SrPd2As2P2 (Immm)

This crystal was derived from SrPd2P4 (I4/mmm) by replacing 50% of the P by As in an ordered pattern.

How was it computed?
Our DFT code relaxed the cell in r2SCAN, with our DFT code's soft PAW datasets, plane waves to 500 eV, Gaussian smearing of 0.1 eV. A copy was also relaxed with PBEsol (our DFT code) and OFR2 (VASP).

Computing times, on virtual CPUs of a shared AMD EPYC server
Method | k-points | One run
r2SCAN (our DFT code) | 9×9×9 | 97 s on 1 CPU
r2SCAN (VASP) | 9×9×9 | not given
PBEsol (our DFT code) | 9×9×9 | 71 s on 1 CPU
r2SCAN+SOC (our DFT code) | 9×9×9 | 1.9 min on 2 CPUs
OFR2 (VASP) | 9×9×9 | not given
HSE06 (our DFT code) | 7×7×7 | 42 s on 6 CPUs
One run is the wall time to compute the 7-atom cell from scratch, at fixed geometry with those k-points, plus any analysis of its bands, orbitals and charges, which differs between methods.

The formation energy's elemental references include orthorhombic P. OFR2 is an orbital-free form of r2SCAN, made for metals, which takes the density's Laplacian in place of the kinetic energy density. The density of states is a broadened average over interpolated bands, and can be 20% or more from the value at the Fermi level itself.

Where are the atoms?
data_SrPd2As2P2
_symmetry_space_group_name_H-M 'Immm'
_symmetry_Int_Tables_number 71
_cell_length_a 5.732
_cell_length_b 7.101
_cell_length_c 7.309
_cell_angle_alpha 90
_cell_angle_beta 90
_cell_angle_gamma 90
loop_
_atom_site_label
_atom_site_fract_x
_atom_site_fract_y
_atom_site_fract_z
As1 0.5 0 0.2234
P1 0.5 0.2307 0
Sr1 0 0 0
Pd1 0.2431 0 0.5

What does the calculation predict?
Formation energy (eV/atom): r2SCAN gives −0.576, PBEsol gives −0.526, OFR2 gives −0.517
Volume per atom (Å³): r2SCAN gives 21.25, PBEsol gives 20.81, OFR2 gives 21.03
Bulk modulus (GPa): r2SCAN gives 86, PBEsol gives 90
Density of states within 0.4 eV of E_F (states/eV per atom): r2SCAN gives 0.26, PBEsol gives 0.29, OFR2 gives 0.28
Shear modulus (GPa): r2SCAN gives 25, PBEsol gives 22
Debye temperature from elasticity (K): r2SCAN gives 252, PBEsol gives 239

It has no band gap in r2SCAN. The machine-learned potential MACE-MPA-0 has no result, as it relaxes the crystal to another structure.

What is known of its stability?
At 0 K, PBEsol finds no imaginary vibration at the zone centre.